Relaxed structures: Fe2Si

Films of Fe2Si with (001) faces were cut to different thicknesses. Each has the bulk's composition, and bare surfaces. The in-plane lattice was held at the bulk's, and all atoms relaxed.

Fe2Si (I4/mmm), spin-polarized, relaxed in PBEsol (VASP):
{"group": "I4/mmm", "cell": {"a": 2.666, "c": 8.777}, "sites": [["Fe", "4e", 0, 0, 0.3384], ["Si", "2a", 0, 0, 0]]}

The (001) surface of Fe2Si (I4/mmm), 4.4 Å film, spin-polarized, relaxed in PBEsol (VASP):
3
Lattice="2.6666 0 0 0 2.6666 0 0 0 15.8382" pbc="T T F"
Fe 0 0 6.489
Si 1.333 1.333 7.919
Fe 0 0 9.349

The (001) surface of Fe2Si (I4/mmm), 8.8 Å film, spin-polarized, relaxed in PBEsol (VASP):
6
Lattice="2.6666 0 0 0 2.6666 0 0 0 20.2272" pbc="T T F"
Fe 0 0 6.455
Si 1.333 1.333 7.93
Fe 0 0 9.329
Fe 1.333 1.333 10.899
Si 0 0 12.297
Fe 1.333 1.333 13.773

The (001) surface of Fe2Si (I4/mmm), 13.2 Å film, spin-polarized, relaxed in PBEsol (VASP):
9
Lattice="2.6666 0 0 0 2.6666 0 0 0 24.6162" pbc="T T F"
Fe 0 0 6.443
Si 1.333 1.333 7.922
Fe 0 0 9.323
Fe 1.333 1.333 10.885
Si 0 0 12.308
Fe 1.333 1.333 13.731
Fe 0 0 15.293
Si 1.333 1.333 16.694
Fe 0 0 18.173

The (001) surface of Fe2Si (I4/mmm), 17.6 Å film, spin-polarized, relaxed in PBEsol (VASP):
12
Lattice="2.6666 0 0 0 2.6666 0 0 0 29.0052" pbc="T T F"
Fe 0 0 6.443
Si 1.333 1.333 7.921
Fe 0 0 9.322
Fe 1.333 1.333 10.882
Si 0 0 12.307
Fe 1.333 1.333 13.726
Fe 0 0 15.28
Si 1.333 1.333 16.699
Fe 0 0 18.123
Fe 1.333 1.333 19.683
Si 0 0 21.085
Fe 1.333 1.333 22.562
